Relaxed structures: YScCu2

Films of YScCu2 with (110) faces were cut to different thicknesses. Each has the bulk's composition, and bare surfaces. The in-plane lattice was held at the bulk's, and all atoms relaxed.

YScCu2 (P4/mmm), relaxed in r2SCAN:
{"group": "P4/mmm", "cell": {"a": 3.329, "c": 6.77}, "sites": [["Cu", "2h", 0.5, 0.5, 0.2833], ["Sc", "1b", 0, 0, 0.5], ["Y", "1a", 0, 0, 0]]}

YScCu2 (P4/mmm), relaxed in PBEsol:
{"group": "P4/mmm", "cell": {"a": 3.3, "c": 6.692}, "sites": [["Cu", "2h", 0.5, 0.5, 0.2817], ["Sc", "1b", 0, 0, 0.5], ["Y", "1a", 0, 0, 0]]}

The (110) surface of YScCu2 (P4/mmm), 4.7 Å film, relaxed in r2SCAN:
8
Lattice="6.7701 0 0 0 4.7075 0 0 0 15.3467" pbc="T T F"
Y 0 2.354 6.36
Sc 3.385 2.354 6.497
Cu 1.809 0 6.863
Cu 4.961 0 6.863
Cu 1.809 2.354 8.484
Cu 4.961 2.354 8.484
Sc 3.385 0 8.849
Y 0 0 8.987

The (110) surface of YScCu2 (P4/mmm), 4.7 Å film, relaxed in PBEsol:
8
Lattice="6.6914 0 0 0 4.6669 0 0 0 15.3467" pbc="T T F"
Y 0 2.333 6.367
Sc 3.346 2.333 6.488
Cu 1.788 0 6.874
Cu 4.904 0 6.874
Cu 1.788 2.333 8.472
Cu 4.904 2.333 8.472
Sc 3.346 0 8.859
Y 0 0 8.98

The (110) surface of YScCu2 (P4/mmm), 7.0 Å film, relaxed in r2SCAN:
12
Lattice="6.7701 0 0 0 4.7075 0 0 0 17.6934" pbc="T T F"
Y 0 2.354 6.35
Sc 3.385 2.354 6.589
Cu 1.854 0 6.706
Cu 4.916 0 6.706
Y 0 0 8.847
Sc 3.385 0 8.847
Cu 1.894 2.354 8.847
Cu 4.876 2.354 8.847
Cu 1.854 0 10.987
Cu 4.916 0 10.987
Sc 3.385 2.354 11.105
Y 0 2.354 11.344

The (110) surface of YScCu2 (P4/mmm), 7.0 Å film, relaxed in PBEsol:
12
Lattice="6.6914 0 0 0 4.6669 0 0 0 17.6934" pbc="T T F"
Y 0 2.333 6.375
Sc 3.346 2.333 6.599
Cu 1.827 0 6.722
Cu 4.864 0 6.722
Y 0 0 8.847
Sc 3.346 0 8.847
Cu 1.858 2.333 8.847
Cu 4.833 2.333 8.847
Cu 1.827 0 10.971
Cu 4.864 0 10.971
Sc 3.346 2.333 11.094
Y 0 2.333 11.319

The (110) surface of YScCu2 (P4/mmm), 9.4 Å film, relaxed in r2SCAN:
16
Lattice="6.7701 0 0 0 4.7075 0 0 0 20.04" pbc="T T F"
Y 0 2.354 6.309
Sc 3.385 2.354 6.469
Cu 1.904 0 6.762
Cu 4.866 0 6.762
Cu 1.88 2.354 8.582
Cu 4.89 2.354 8.582
Y 0 0 8.838
Sc 3.385 0 8.959
Sc 3.385 2.354 11.081
Y 0 2.354 11.202
Cu 1.88 0 11.458
Cu 4.89 0 11.458
Cu 1.904 2.354 13.278
Cu 4.866 2.354 13.278
Sc 3.385 0 13.571
Y 0 0 13.731

The (110) surface of YScCu2 (P4/mmm), 9.4 Å film, relaxed in PBEsol:
16
Lattice="6.6914 0 0 0 4.6669 0 0 0 20.04" pbc="T T F"
Y 0 2.333 6.352
Sc 3.346 2.333 6.486
Cu 1.876 0 6.798
Cu 4.816 0 6.798
Cu 1.852 2.333 8.593
Cu 4.839 2.333 8.593
Y 0 0 8.863
Sc 3.346 0 8.971
Sc 3.346 2.333 11.069
Y 0 2.333 11.177
Cu 1.852 0 11.447
Cu 4.839 0 11.447
Cu 1.876 2.333 13.242
Cu 4.816 2.333 13.242
Sc 3.346 0 13.554
Y 0 0 13.688
